Relaxed structures: Mg15Bi

In Mg15Bi, one Mg atom in 30 (site 2 of 5) was replaced by Li, Mn or In. All runs used one cell of 32 atoms, in which the atoms and the lattice relaxed.

Mg15Bi (P-6m2), relaxed in r2SCAN (VASP):
{"group": "P-6m2", "cell": {"a": 6.393, "c": 10.331}, "sites": [["Bi", "1b", 0, 0, 0.5], ["Mg", "1a", 0, 0, 0], ["Mg", "2h", "1/3", "2/3", 0.2476], ["Mg", "3j", 0.5003, 0.0006, 0], ["Mg", "3k", 0.0024, 0.5012, 0.5], ["Mg", "6n", 0.3385, 0.1692, 0.2458]]}

Mg15Bi (P-6m2), relaxed in PBEsol (VASP):
{"group": "P-6m2", "cell": {"a": 6.395, "c": 10.337}, "sites": [["Bi", "1b", 0, 0, 0.5], ["Mg", "1a", 0, 0, 0], ["Mg", "2h", "1/3", "2/3", 0.2483], ["Mg", "3j", 0.5001, 0.0001, 0], ["Mg", "3k", 0.0024, 0.5012, 0.5], ["Mg", "6n", 0.3384, 0.1692, 0.246]]}

Li substituting for Mg (site 2 of 5) in Mg15Bi (P-6m2), 1 in 30, relaxed in r2SCAN (VASP):
{"group": "P3m1", "cell": {"a": 6.381, "c": 20.648}, "sites": [["Bi", "1a", 0, 0, 0.2494], ["Bi", "1a", 0, 0, 0.7513], ["Li", "1b", "1/3", "2/3", 0.1231], ["Mg", "1a", 0, 0, 0.0005], ["Mg", "1a", 0, 0, 0.4995], ["Mg", "1b", "1/3", "2/3", 0.3751], ["Mg", "1b", "1/3", "2/3", 0.624], ["Mg", "1b", "1/3", "2/3", 0.877], ["Mg", "3d", 0.0011, 0.5005, 0.0011], ["Mg", "3d", 0.0024, 0.5012, 0.7506], ["Mg", "3d", 0.0038, 0.5019, 0.2485], ["Mg", "3d", 0.3379, 0.169, 0.6229], ["Mg", "3d", 0.3383, 0.1691, 0.3763], ["Mg", "3d", 0.3384, 0.1692, 0.878], ["Mg", "3d", 0.3386, 0.1693, 0.123], ["Mg", "3d", 0.5004, 0.0007, 0.4996]]}

Li substituting for Mg (site 2 of 5) in Mg15Bi (P-6m2), 1 in 30, relaxed in PBEsol (VASP):
{"group": "P3m1", "cell": {"a": 6.383, "c": 20.654}, "sites": [["Bi", "1a", 0, 0, 0.2496], ["Bi", "1a", 0, 0, 0.7516], ["Li", "1b", "1/3", "2/3", 0.1233], ["Mg", "1a", 0, 0, 0.0005], ["Mg", "1a", 0, 0, 0.4996], ["Mg", "1b", "1/3", "2/3", 0.3747], ["Mg", "1b", "1/3", "2/3", 0.6243], ["Mg", "1b", "1/3", "2/3", 0.8766], ["Mg", "3d", 0.0015, 0.5008, 0.0011], ["Mg", "3d", 0.0025, 0.5013, 0.7505], ["Mg", "3d", 0.0041, 0.502, 0.2484], ["Mg", "3d", 0.3377, 0.1689, 0.6231], ["Mg", "3d", 0.3384, 0.1692, 0.1232], ["Mg", "3d", 0.3384, 0.1692, 0.3762], ["Mg", "3d", 0.3384, 0.1692, 0.8779], ["Mg", "3d", 0.5001, 0.0003, 0.4996]]}

Mn substituting for Mg (site 2 of 5) in Mg15Bi (P-6m2), 1 in 30, spin-polarized, relaxed in r2SCAN (VASP):
{"group": "P3m1", "cell": {"a": 6.368, "c": 20.564}, "sites": [["Bi", "1a", 0, 0, 0.2502], ["Bi", "1a", 0, 0, 0.7518], ["Mg", "1a", 0, 0, 0.0012], ["Mg", "1a", 0, 0, 0.4986], ["Mg", "1b", "1/3", "2/3", 0.3741], ["Mg", "1b", "1/3", "2/3", 0.6235], ["Mg", "1b", "1/3", "2/3", 0.8776], ["Mg", "3d", 0.0022, 0.5011, 0.7507], ["Mg", "3d", 0.0051, 0.5026, 0.0039], ["Mg", "3d", 0.0077, 0.5039, 0.246], ["Mg", "3d", 0.3374, 0.1687, 0.1238], ["Mg", "3d", 0.3377, 0.1688, 0.6225], ["Mg", "3d", 0.3393, 0.1696, 0.8793], ["Mg", "3d", 0.3394, 0.1697, 0.3747], ["Mg", "3d", 0.5004, 0.0008, 0.4987], ["Mn", "1b", "1/3", "2/3", 0.1243]]}

Mn substituting for Mg (site 2 of 5) in Mg15Bi (P-6m2), 1 in 30, spin-polarized, relaxed in PBEsol (VASP):
{"group": "P3m1", "cell": {"a": 6.354, "c": 20.549}, "sites": [["Bi", "1a", 0, 0, 0.2504], ["Bi", "1a", 0, 0, 0.7528], ["Mg", "1a", 0, 0, 0.0015], ["Mg", "1a", 0, 0, 0.498], ["Mg", "1b", "1/3", "2/3", 0.3729], ["Mg", "1b", "1/3", "2/3", 0.624], ["Mg", "1b", "1/3", "2/3", 0.8779], ["Mg", "3d", 0.0021, 0.5011, 0.7512], ["Mg", "3d", 0.008, 0.504, 0.0057], ["Mg", "3d", 0.0103, 0.5051, 0.2438], ["Mg", "3d", 0.3355, 0.1678, 0.1239], ["Mg", "3d", 0.3371, 0.1686, 0.6227], ["Mg", "3d", 0.3396, 0.1698, 0.8802], ["Mg", "3d", 0.3399, 0.17, 0.3737], ["Mg", "3d", 0.5002, 0.0004, 0.4983], ["Mn", "1b", "1/3", "2/3", 0.124]]}

In substituting for Mg (site 2 of 5) in Mg15Bi (P-6m2), 1 in 30, relaxed in r2SCAN (VASP):
{"group": "P3m1", "cell": {"a": 6.38, "c": 20.701}, "sites": [["Bi", "1a", 0, 0, 0.2499], ["Bi", "1a", 0, 0, 0.7479], ["In", "1b", "1/3", "2/3", 0.1257], ["Mg", "1a", 0, 0, 0.4996], ["Mg", "1a", 0, 0, 0.9987], ["Mg", "1b", "1/3", "2/3", 0.376], ["Mg", "1b", "1/3", "2/3", 0.6239], ["Mg", "1b", "1/3", "2/3", 0.8769], ["Mg", "3d", 0, 0.5, 0.4999], ["Mg", "3d", 0.0005, 0.5003, 0.2502], ["Mg", "3d", 0.0016, 0.5008, 0.7501], ["Mg", "3d", 0.3373, 0.1686, 0.1227], ["Mg", "3d", 0.3384, 0.1692, 0.877], ["Mg", "3d", 0.3385, 0.1693, 0.377], ["Mg", "3d", 0.339, 0.1695, 0.6227], ["Mg", "3d", 0.5007, 0.0014, 0.0008]]}

In substituting for Mg (site 2 of 5) in Mg15Bi (P-6m2), 1 in 30, relaxed in PBEsol (VASP):
{"group": "P3m1", "cell": {"a": 6.381, "c": 20.71}, "sites": [["Bi", "1a", 0, 0, 0.2506], ["Bi", "1a", 0, 0, 0.7478], ["In", "1b", "1/3", "2/3", 0.1254], ["Mg", "1a", 0, 0, 0.4997], ["Mg", "1a", 0, 0, 0.999], ["Mg", "1b", "1/3", "2/3", 0.3756], ["Mg", "1b", "1/3", "2/3", 0.6242], ["Mg", "1b", "1/3", "2/3", 0.8766], ["Mg", "3d", 0.0004, 0.5002, 0.4999], ["Mg", "3d", 0.0011, 0.5005, 0.25], ["Mg", "3d", 0.0016, 0.5008, 0.7502], ["Mg", "3d", 0.3366, 0.1683, 0.1228], ["Mg", "3d", 0.3381, 0.1691, 0.877], ["Mg", "3d", 0.3387, 0.1693, 0.377], ["Mg", "3d", 0.339, 0.1695, 0.6228], ["Mg", "3d", 0.5005, 0.001, 0.0007]]}
